Relaxed structures: Sc2InN3

In Sc2InN3, every In atom was replaced by Al, Ga or Y. Each began in the structure of Sc2InN3, and the atoms and the lattice relaxed within its symmetry.

Sc2YN3 (P-3m1), held on the lattice of Sc2InN3, relaxed in PBEsol (Quantum ESPRESSO):
{"group": "P-3m1", "cell": {"a": 3.216, "c": 7.765}, "sites": [["N", "1a", 0, 0, 0], ["N", "2d", "1/3", "2/3", 0.3187], ["Sc", "2d", "1/3", "2/3", 0.8409], ["Y", "1b", 0, 0, 0.5]]}
